Cu2ZnGeSTe3 (Amm2)

This crystal was built from Cu2ZnGeSTe3 (Cm) by rearranging the Zn and Ge atoms into a pattern of space group Amm2.

Method
Structure relaxed by r2SCAN in the program VASP. Relaxed separately: PBEsol (VASP) and the machine-learned potential PET-MAD-S 1.6.

Computing times, on virtual CPUs of a shared AMD EPYC server
Method | k-points | One run
r2SCAN (VASP) | 5×5×4 | not given
r2SCAN (GPAW) | 5×5×4 | 39 min on 8 CPUs
PBEsol (VASP) | 5×5×4 | not given
HSE06 (VASP) | 3×3×2 | not given
HSE12 (VASP) | 3×3×2 | not given
PET-MAD-S 1.6 | n/a | under 1 s on 1 CPU
One run is the wall time to compute the 16-atom cell from scratch, at fixed geometry with those k-points, plus any analysis of its bands, orbitals and charges, which differs between methods.

The formation energy's elemental references include the S8 molecule. The density of states is a broadened average over interpolated bands, and can be 20% or more from the value at the Fermi level itself.

Structure
Orthorhombic, Amm2 (No. 38), with a = 8.362 Å, b = 8.262 Å, c = 11.558 Å
S 2b (1/2, 0, 0.1102), 2a (0, 0, 0.6123)
Cu 4d (0, 0.272, 0.0006), 4e (1/2, 0.277, 0.4974)
Zn 4c (0.270, 0, 0.2188)
Ge 4c (0.233, 0, 0.7397)
Te 2a (0, 0, 0.1071), 2b (1/2, 0, 0.6017), 8f (0.250, 0.241, 0.3714)

Stability
At 0 K, PET-MAD-S 1.6 finds no imaginary vibration at the zone centre. In r2SCAN another ordering, of space group Cm, lies 35 meV/atom lower.

Properties
Formation energy (eV/atom): r2SCAN gives −0.256, PBEsol gives −0.176, PET-MAD-S 1.6 gives −0.273
Volume per atom (Å³): r2SCAN gives 24.95, PBEsol gives 24.42, PET-MAD-S 1.6 gives 25.00
Bulk modulus (GPa): PET-MAD-S 1.6 gives 55
Density of states within 0.4 eV of E_F (states/eV per atom): r2SCAN gives 0.33, PBEsol gives 0.34

It has no band gap in r2SCAN, and the states at the Fermi level are mainly Te p and Cu d.